Relaxed structures: Ti3NbCo8

In Ti3NbCo8, a fraction x of the Nb atoms was replaced by Mo. Every composition used one cell of 24 atoms with 2 of these sites, and the atoms and the lattice relaxed.

Ti3MoCo8 (P-4m2), spin-polarized, relaxed in PBEsol (GPAW):
{"group": "P-4m2", "cell": {"a": 4.639, "c": 6.564}, "sites": [["Co", "4j", 0, 0.2505, 0.124], ["Co", "4k", 0.2519, 0.5, 0.3745], ["Mo", "1b", 0.5, 0.5, 0], ["Ti", "1d", 0, 0, 0.5], ["Ti", "2g", 0, 0.5, 0.7545]]}
